Relaxed structures: Ga5InAs6

In Ga5InAs6, every As atom was replaced by N, P or Sb. Each began in the structure of Ga5InAs6, and the atoms and the lattice relaxed within its symmetry.

Ga5InAs6 (P3m1), relaxed in PBEsol (VASP):
{"group": "P3m1", "cell": {"a": 4.055, "c": 19.911}, "sites": [["As", "1a", 0, 0, 0.3768], ["As", "1a", 0, 0, 0.8666], ["As", "1b", "1/3", "2/3", 0.051], ["As", "1b", "1/3", "2/3", 0.54], ["As", "1c", "2/3", "1/3", 0.2135], ["As", "1c", "2/3", "1/3", 0.7033], ["Ga", "1a", 0, 0, 0.5001], ["Ga", "1b", "1/3", "2/3", 0.1736], ["Ga", "1b", "1/3", "2/3", 0.6632], ["Ga", "1c", "2/3", "1/3", 0.3368], ["Ga", "1c", "2/3", "1/3", 0.8265], ["In", "1a", 0, 0, 0.9985]]}

Ga5InN6 (P3m1), relaxed in r2SCAN (VASP):
{"group": "P3m1", "cell": {"a": 3.241, "c": 15.972}, "sites": [["Ga", "1a", 0, 0, 0.4996], ["Ga", "1b", "1/3", "2/3", 0.176], ["Ga", "1b", "1/3", "2/3", 0.6614], ["Ga", "1c", "2/3", "1/3", 0.3378], ["Ga", "1c", "2/3", "1/3", 0.8233], ["In", "1a", 0, 0, 0.999], ["N", "1a", 0, 0, 0.3777], ["N", "1a", 0, 0, 0.8629], ["N", "1b", "1/3", "2/3", 0.0557], ["N", "1b", "1/3", "2/3", 0.5395], ["N", "1c", "2/3", "1/3", 0.2159], ["N", "1c", "2/3", "1/3", 0.7012]]}

Ga5InN6 (P3m1), relaxed in PBEsol (VASP):
{"group": "P3m1", "cell": {"a": 3.233, "c": 15.938}, "sites": [["Ga", "1a", 0, 0, 0.4996], ["Ga", "1b", "1/3", "2/3", 0.176], ["Ga", "1b", "1/3", "2/3", 0.6615], ["Ga", "1c", "2/3", "1/3", 0.3378], ["Ga", "1c", "2/3", "1/3", 0.8234], ["In", "1a", 0, 0, 0.9988], ["N", "1a", 0, 0, 0.3777], ["N", "1a", 0, 0, 0.8629], ["N", "1b", "1/3", "2/3", 0.0558], ["N", "1b", "1/3", "2/3", 0.5395], ["N", "1c", "2/3", "1/3", 0.2158], ["N", "1c", "2/3", "1/3", 0.7013]]}

Ga5InP6 (P3m1), relaxed in r2SCAN (VASP):
{"group": "P3m1", "cell": {"a": 3.906, "c": 19.185}, "sites": [["Ga", "1a", 0, 0, 0.4999], ["Ga", "1b", "1/3", "2/3", 0.1741], ["Ga", "1b", "1/3", "2/3", 0.6628], ["Ga", "1c", "2/3", "1/3", 0.337], ["Ga", "1c", "2/3", "1/3", 0.8259], ["In", "1a", 0, 0, 0.9989], ["P", "1a", 0, 0, 0.3769], ["P", "1a", 0, 0, 0.8661], ["P", "1b", "1/3", "2/3", 0.0517], ["P", "1b", "1/3", "2/3", 0.5399], ["P", "1c", "2/3", "1/3", 0.214], ["P", "1c", "2/3", "1/3", 0.7028]]}

Ga5InP6 (P3m1), held on the lattice of Ga5InAs6, relaxed in r2SCAN (VASP):
{"group": "P3m1", "cell": {"a": 4.06, "c": 19.924}, "sites": [["Ga", "1a", 0, 0, 0.4998], ["Ga", "1b", "1/3", "2/3", 0.1731], ["Ga", "1b", "1/3", "2/3", 0.663], ["Ga", "1c", "2/3", "1/3", 0.3365], ["Ga", "1c", "2/3", "1/3", 0.8262], ["In", "1a", 0, 0, 0.0001], ["P", "1a", 0, 0, 0.3769], ["P", "1a", 0, 0, 0.8667], ["P", "1b", "1/3", "2/3", 0.0508], ["P", "1b", "1/3", "2/3", 0.5401], ["P", "1c", "2/3", "1/3", 0.2135], ["P", "1c", "2/3", "1/3", 0.7033]]}

Ga5InP6 (P3m1), held on the lattice of Ga5InAs6, relaxed in PBEsol (VASP):
{"group": "P3m1", "cell": {"a": 4.055, "c": 19.926}, "sites": [["Ga", "1a", 0, 0, 0.4997], ["Ga", "1b", "1/3", "2/3", 0.1731], ["Ga", "1b", "1/3", "2/3", 0.663], ["Ga", "1c", "2/3", "1/3", 0.3364], ["Ga", "1c", "2/3", "1/3", 0.8264], ["In", "1a", 0, 0, 0], ["P", "1a", 0, 0, 0.3768], ["P", "1a", 0, 0, 0.8669], ["P", "1b", "1/3", "2/3", 0.0507], ["P", "1b", "1/3", "2/3", 0.5401], ["P", "1c", "2/3", "1/3", 0.2134], ["P", "1c", "2/3", "1/3", 0.7034]]}
